Relaxed structures: PtSe2

Biaxial strain was applied to PtSe2 in the (0001) plane. Positive strain is tensile. The atoms and the rest of the lattice relaxed, so that the only stress is the imposed one.

PtSe2 (P-3m1), -3% biaxial strain in the (0001) plane, relaxed in PBE+D3(BJ) (VASP):
{"group": "P-3m1", "cell": {"a": 3.659, "c": 5.046}, "sites": [["Pt", "1a", 0, 0, 0], ["Se", "2d", "1/3", "2/3", 0.2666]]}

PtSe2 (P-3m1), -3% biaxial strain in the (0001) plane, other dimensions held, relaxed in PBE+D3(BJ) (VASP):
{"group": "P-3m1", "cell": {"a": 3.659, "c": 4.82}, "sites": [["Pt", "1a", 0, 0, 0], ["Se", "2d", "1/3", "2/3", 0.2758]]}
